Relaxed structures: PtNi3Ge2Si2

Biaxial strain was applied to PtNi3Ge2Si2 in the (001) plane. Positive strain is tensile. Indices refer to the conventional cell of the ordered crystal (Pm). The atoms and the rest of the lattice relaxed, so that the only stress is the imposed one.

PtNi3Ge2Si2 (Pm), -0.75% biaxial strain in the (001) plane, relaxed in PBE:
{"group": "Pm", "cell": {"a": 5.382, "b": 3.446, "c": 5.904, "beta": 90.45}, "sites": [["Ge", "1a", 0.6686, 0, 0.9261], ["Ge", "1b", 0.808, 0.5, 0.4045], ["Ni", "1a", 0.0169, 0, 0.1955], ["Ni", "1a", 0.4952, 0, 0.3091], ["Ni", "1b", 0.4905, 0.5, 0.682], ["Pt", "1b", 0.0103, 0.5, 0.8104], ["Si", "1a", 0.1935, 0, 0.5716], ["Si", "1b", 0.3169, 0.5, 0.1009]]}

PtNi3Ge2Si2 (Pm), +0.75% biaxial strain in the (001) plane, relaxed in PBE:
{"group": "Pm", "cell": {"a": 5.464, "b": 3.498, "c": 5.817, "beta": 90.35}, "sites": [["Ge", "1a", 0.6709, 0, 0.9228], ["Ge", "1b", 0.8065, 0.5, 0.4018], ["Ni", "1a", 0.0175, 0, 0.1957], ["Ni", "1a", 0.4937, 0, 0.3095], ["Ni", "1b", 0.4893, 0.5, 0.6821], ["Pt", "1b", 0.0111, 0.5, 0.8116], ["Si", "1a", 0.1925, 0, 0.5742], ["Si", "1b", 0.3184, 0.5, 0.1023]]}

PtNi3Ge2Si2 (Pm), +1.5% biaxial strain in the (001) plane, relaxed in PBE:
{"group": "Pm", "cell": {"a": 5.504, "b": 3.524, "c": 5.775, "beta": 90.3}, "sites": [["Ge", "1a", 0.672, 0, 0.9211], ["Ge", "1b", 0.8059, 0.5, 0.4005], ["Ni", "1a", 0.0177, 0, 0.1959], ["Ni", "1a", 0.4928, 0, 0.3096], ["Ni", "1b", 0.4887, 0.5, 0.682], ["Pt", "1b", 0.0117, 0.5, 0.8123], ["Si", "1a", 0.192, 0, 0.5756], ["Si", "1b", 0.3192, 0.5, 0.1031]]}

PtNi3Ge2Si2 (Pm), +1.5% biaxial strain in the (001) plane, other dimensions held, relaxed in PBE:
{"group": "Pm", "cell": {"a": 5.504, "b": 3.524, "c": 5.859, "beta": 90.41}, "sites": [["Ge", "1a", 0.6728, 0, 0.9229], ["Ge", "1b", 0.8052, 0.5, 0.402], ["Ni", "1a", 0.017, 0, 0.1967], ["Ni", "1a", 0.4917, 0, 0.3082], ["Ni", "1b", 0.4902, 0.5, 0.6827], ["Pt", "1b", 0.0129, 0.5, 0.8106], ["Si", "1a", 0.1933, 0, 0.5747], ["Si", "1b", 0.3169, 0.5, 0.1022]]}
